Orthorhombic Ni3Pt2Ga from first principles

This crystal was derived from Ni3Cu2Ga (Cmmm) by replacing Cu by Pt.

Method
Structure relaxed by r2SCAN in the program VASP. Relaxed separately: PBEsol (VASP) and the machine-learned potential PET-OMat-S.

Computing times, on virtual CPUs of a shared Intel Xeon server
Method | k-points | One run
r2SCAN (VASP) | 10×10×11 | not given
r2SCAN (GPAW) | 10×10×11 | 6.8 min on 8 CPUs
PBEsol (VASP) | 10×10×11 | not given
HLE17 (VASP) | 10×10×11 | not given
PET-OMat-S | n/a | under 1 s on 1 CPU
One run is the wall time to compute the 6-atom cell from scratch, at fixed geometry with those k-points, plus any analysis of its bands, orbitals and charges, which differs between methods.

The properties listed below are for a state with no moment on Ni. The density of states is a broadened average over interpolated bands, and can be 20% or more from the value at the Fermi level itself.

Structure
The crystal is orthorhombic, Cmmm (No. 65), with a = 3.738 Å, b = 11.126 Å, c = 3.642 Å. Its sites are Ni 2a (0, 0, 0), 4i (0, 0.3336, 0); Pt 4j (0, 0.1611, 1/2); Ga 2c (0, 1/2, 1/2).

Properties
Property | Method and value
Formation energy (eV/atom) | r2SCAN gives −0.287, PBEsol gives −0.300, PET-OMat-S gives −0.279
Volume per atom (Å³) | r2SCAN gives 12.62, PBEsol gives 12.45, PET-OMat-S gives 12.96
Bulk modulus (GPa) | PET-OMat-S gives 200
Density of states at E_F (states/eV per atom) | r2SCAN gives 1.02, PBEsol gives 1.15

It has no band gap in r2SCAN, and the states at the Fermi level are mainly Ni d and Pt d.

Stability
At 0 K, PET-OMat-S finds no imaginary vibration in a supercell of 48 atoms.